Relaxed structures: NbMo2Ni

In NbMo2Ni, every Nb atom was replaced by Ti, Ta or W. Each began in the structure of NbMo2Ni, and the atoms and the lattice relaxed within its symmetry.

NbMo2Ni (R-3m), unstable to distortion according to a learned potential, relaxed in PBEsol:
{"group": "R-3m", "cell": {"a": 2.717, "c": 27.976}, "sites": [["Mo", "6c", 0, 0, 0.2582], ["Nb", "3b", 0, 0, 0.5], ["Ni", "3a", 0, 0, 0]]}

NbMo2Ni (R-3m), unstable to distortion according to a learned potential, relaxed in r2SCAN+rVV10:
{"group": "R-3m", "cell": {"a": 2.728, "c": 28.075}, "sites": [["Mo", "6c", 0, 0, 0.2582], ["Nb", "3b", 0, 0, 0.5], ["Ni", "3a", 0, 0, 0]]}

TiMo2Ni (R-3m), unstable to distortion according to a learned potential, relaxed in PBEsol:
{"group": "R-3m", "cell": {"a": 2.691, "c": 27.642}, "sites": [["Mo", "6c", 0, 0, 0.2566], ["Ni", "3a", 0, 0, 0], ["Ti", "3b", 0, 0, 0.5]]}

TiMo2Ni (R-3m), unstable to distortion according to a learned potential, relaxed in r2SCAN+rVV10:
{"group": "R-3m", "cell": {"a": 2.711, "c": 27.598}, "sites": [["Mo", "6c", 0, 0, 0.2565], ["Ni", "3a", 0, 0, 0], ["Ti", "3b", 0, 0, 0.5]]}

TaMo2Ni (R-3m), unstable to distortion according to a learned potential, relaxed in PBEsol:
{"group": "R-3m", "cell": {"a": 2.732, "c": 27.788}, "sites": [["Mo", "6c", 0, 0, 0.2578], ["Ni", "3a", 0, 0, 0], ["Ta", "3b", 0, 0, 0.5]]}

TaMo2Ni (R-3m), unstable to distortion according to a learned potential, relaxed in r2SCAN+rVV10:
{"group": "R-3m", "cell": {"a": 2.74, "c": 27.879}, "sites": [["Mo", "6c", 0, 0, 0.2578], ["Ni", "3a", 0, 0, 0], ["Ta", "3b", 0, 0, 0.5]]}

WMo2Ni (R-3m), unstable to distortion according to a learned potential, relaxed in PBEsol:
{"group": "R-3m", "cell": {"a": 2.699, "c": 27.566}, "sites": [["Mo", "6c", 0, 0, 0.2562], ["Ni", "3a", 0, 0, 0], ["W", "3b", 0, 0, 0.5]]}

WMo2Ni (R-3m), unstable to distortion according to a learned potential, relaxed in r2SCAN+rVV10:
{"group": "R-3m", "cell": {"a": 2.705, "c": 27.661}, "sites": [["Mo", "6c", 0, 0, 0.2562], ["Ni", "3a", 0, 0, 0], ["W", "3b", 0, 0, 0.5]]}

WMo2Ni (R-3m), held on the lattice of NbMo2Ni, relaxed in r2SCAN:
{"group": "R-3m", "cell": {"a": 2.735, "c": 28.165}, "sites": [["Mo", "6c", 0, 0, 0.2561], ["Ni", "3a", 0, 0, 0], ["W", "3b", 0, 0, 0.5]]}

WMo2Ni (R-3m), held on the lattice of NbMo2Ni, relaxed in PBEsol:
{"group": "R-3m", "cell": {"a": 2.717, "c": 27.976}, "sites": [["Mo", "6c", 0, 0, 0.2561], ["Ni", "3a", 0, 0, 0], ["W", "3b", 0, 0, 0.5]]}

WMo2Ni (R-3m), held on the lattice of NbMo2Ni, relaxed in r2SCAN+rVV10:
{"group": "R-3m", "cell": {"a": 2.728, "c": 28.075}, "sites": [["Mo", "6c", 0, 0, 0.2561], ["Ni", "3a", 0, 0, 0], ["W", "3b", 0, 0, 0.5]]}
